Relaxed structures: TaNbWMo

One point defect at a time was put into TaNbWMo: Nb vacancy; Nb-on-Mo antisite; Ta-on-W antisite. The perfect cell has 36 atoms. Its lattice was held, and the atoms relaxed.

TaNbWMo (Cmm2), relaxed in r2SCAN+SOC:
{"group": "Cmm2", "cell": {"a": 3.222, "b": 4.597, "c": 9.033}, "sites": [["Mo", "2b", 0, 0.5, 0.7511], ["Nb", "2a", 0, 0, 0.5014], ["Ta", "2a", 0, 0, 0.9987], ["W", "2b", 0, 0.5, 0.2489]]}

A neutral Nb vacancy in TaNbWMo (Cmm2), 36-atom cell, relaxed in r2SCAN:
{"group": "Cmm2", "cell": {"a": 9.668, "b": 13.796, "c": 9.027}, "sites": [["Mo", "2b", 0, 0.5, 0.2485], ["Mo", "4d", 0.1621, 0, 0.2521], ["Mo", "4e", 0, 0.1649, 0.2487], ["Mo", "8f", 0.168, 0.3321, 0.2517], ["Nb", "4d", 0.1656, 0.5, 0.4981], ["Nb", "4e", 0, 0.3305, 0.4987], ["Nb", "8f", 0.1615, 0.1602, 0.4991], ["Ta", "2a", 0, 0, 0.0011], ["Ta", "4d", 0.1662, 0.5, 0.0014], ["Ta", "4e", 0, 0.3325, 0.0015], ["Ta", "8f", 0.1677, 0.1656, 0.0012], ["W", "2b", 0, 0.5, 0.751], ["W", "4d", 0.1617, 0, 0.7471], ["W", "4e", 0, 0.1659, 0.7514], ["W", "8f", 0.1678, 0.3328, 0.7487]]}

A neutral Nb vacancy in TaNbWMo (Cmm2), 36-atom cell, relaxed in PBEsol:
{"group": "Cmm2", "cell": {"a": 9.608, "b": 13.673, "c": 8.985}, "sites": [["Mo", "2b", 0, 0.5, 0.2491], ["Mo", "4d", 0.1624, 0, 0.2524], ["Mo", "4e", 0, 0.1651, 0.2492], ["Mo", "8f", 0.1678, 0.3321, 0.252], ["Nb", "4d", 0.1658, 0.5, 0.498], ["Nb", "4e", 0, 0.3308, 0.4985], ["Nb", "8f", 0.1617, 0.1604, 0.4988], ["Ta", "2a", 0, 0, 0.0012], ["Ta", "4d", 0.1664, 0.5, 0.0015], ["Ta", "4e", 0, 0.3325, 0.0016], ["Ta", "8f", 0.1675, 0.1656, 0.0014], ["W", "2b", 0, 0.5, 0.7505], ["W", "4d", 0.162, 0, 0.7469], ["W", "4e", 0, 0.1661, 0.7508], ["W", "8f", 0.1677, 0.3328, 0.7484]]}

A neutral Nb-on-Mo antisite in TaNbWMo (Cmm2), 36-atom cell, relaxed in r2SCAN:
{"group": "Cmm2", "cell": {"a": 9.668, "b": 13.796, "c": 9.027}, "sites": [["Mo", "4d", 0.1662, 0.5, 0.2488], ["Mo", "4e", 0, 0.3336, 0.2489], ["Mo", "8f", 0.168, 0.168, 0.2491], ["Nb", "2a", 0, 0, 0.25], ["Nb", "2b", 0, 0.5, 0.4986], ["Nb", "4d", 0.1684, 0, 0.5016], ["Nb", "4e", 0, 0.1671, 0.4989], ["Nb", "8f", 0.1666, 0.3335, 0.4993], ["Ta", "2b", 0, 0.5, 0.0011], ["Ta", "4d", 0.1683, 0, 0.9984], ["Ta", "4e", 0, 0.1666, 0.0015], ["Ta", "8f", 0.1665, 0.3334, 0.0006], ["W", "2a", 0, 0, 0.7508], ["W", "4d", 0.1665, 0.5, 0.7507], ["W", "4e", 0, 0.3332, 0.751], ["W", "8f", 0.1666, 0.1671, 0.751]]}

A neutral Nb-on-Mo antisite in TaNbWMo (Cmm2), 36-atom cell, relaxed in PBEsol:
{"group": "Cmm2", "cell": {"a": 9.608, "b": 13.673, "c": 8.985}, "sites": [["Mo", "4d", 0.1661, 0.5, 0.2493], ["Mo", "4e", 0, 0.3335, 0.2494], ["Mo", "8f", 0.1679, 0.168, 0.2495], ["Nb", "2a", 0, 0, 0.2503], ["Nb", "2b", 0, 0.5, 0.4985], ["Nb", "4d", 0.1682, 0, 0.5011], ["Nb", "4e", 0, 0.1671, 0.4988], ["Nb", "8f", 0.1666, 0.3335, 0.4991], ["Ta", "2b", 0, 0.5, 0.0013], ["Ta", "4d", 0.1681, 0, 0.9989], ["Ta", "4e", 0, 0.1667, 0.0015], ["Ta", "8f", 0.1665, 0.3334, 0.0008], ["W", "2a", 0, 0, 0.7504], ["W", "4d", 0.1665, 0.5, 0.7503], ["W", "4e", 0, 0.3332, 0.7506], ["W", "8f", 0.1666, 0.167, 0.7506]]}

A neutral Ta-on-W antisite in TaNbWMo (Cmm2), 36-atom cell, relaxed in r2SCAN:
{"group": "Cmm2", "cell": {"a": 9.668, "b": 13.796, "c": 9.027}, "sites": [["Mo", "2a", 0, 0, 0.2492], ["Mo", "4d", 0.1666, 0.5, 0.2493], ["Mo", "4e", 0, 0.333, 0.249], ["Mo", "8f", 0.1665, 0.1671, 0.249], ["Nb", "2b", 0, 0.5, 0.4986], ["Nb", "4d", 0.1684, 0, 0.4956], ["Nb", "4e", 0, 0.1668, 0.499], ["Nb", "8f", 0.1666, 0.3335, 0.4981], ["Ta", "2a", 0, 0, 0.7503], ["Ta", "2b", 0, 0.5, 0.0015], ["Ta", "4d", 0.1683, 0, 0.0044], ["Ta", "4e", 0, 0.1665, 0.0006], ["Ta", "8f", 0.1665, 0.3334, 0.002], ["W", "4d", 0.1666, 0.5, 0.7512], ["W", "4e", 0, 0.3338, 0.751], ["W", "8f", 0.1682, 0.168, 0.7509]]}

A neutral Ta-on-W antisite in TaNbWMo (Cmm2), 36-atom cell, relaxed in PBEsol:
{"group": "Cmm2", "cell": {"a": 9.608, "b": 13.673, "c": 8.985}, "sites": [["Mo", "2a", 0, 0, 0.2496], ["Mo", "4d", 0.1666, 0.5, 0.2496], ["Mo", "4e", 0, 0.333, 0.2494], ["Mo", "8f", 0.1665, 0.1671, 0.2494], ["Nb", "2b", 0, 0.5, 0.4985], ["Nb", "4d", 0.1682, 0, 0.496], ["Nb", "4e", 0, 0.1669, 0.4987], ["Nb", "8f", 0.1666, 0.3335, 0.498], ["Ta", "2a", 0, 0, 0.7499], ["Ta", "2b", 0, 0.5, 0.0016], ["Ta", "4d", 0.1681, 0, 0.004], ["Ta", "4e", 0, 0.1666, 0.001], ["Ta", "8f", 0.1665, 0.3334, 0.002], ["W", "4d", 0.1665, 0.5, 0.7507], ["W", "4e", 0, 0.3337, 0.7506], ["W", "8f", 0.168, 0.1679, 0.7505]]}

A neutral Ta-on-W antisite in TaNbWMo (Cmm2), 36-atom cell, relaxed in r2SCAN+SOC:
{"group": "Cmm2", "cell": {"a": 9.667, "b": 13.79, "c": 9.033}, "sites": [["Mo", "2a", 0, 0, 0.249], ["Mo", "4d", 0.1666, 0.5, 0.2491], ["Mo", "4e", 0, 0.333, 0.2489], ["Mo", "8f", 0.1665, 0.1671, 0.2489], ["Nb", "2b", 0, 0.5, 0.4986], ["Nb", "4d", 0.1684, 0, 0.4957], ["Nb", "4e", 0, 0.1669, 0.4989], ["Nb", "8f", 0.1666, 0.3335, 0.498], ["Ta", "2a", 0, 0, 0.7503], ["Ta", "2b", 0, 0.5, 0.0015], ["Ta", "4d", 0.1683, 0, 0.0044], ["Ta", "4e", 0, 0.1665, 0.0007], ["Ta", "8f", 0.1665, 0.3334, 0.002], ["W", "4d", 0.1666, 0.5, 0.7514], ["W", "4e", 0, 0.3338, 0.7512], ["W", "8f", 0.1682, 0.168, 0.7511]]}
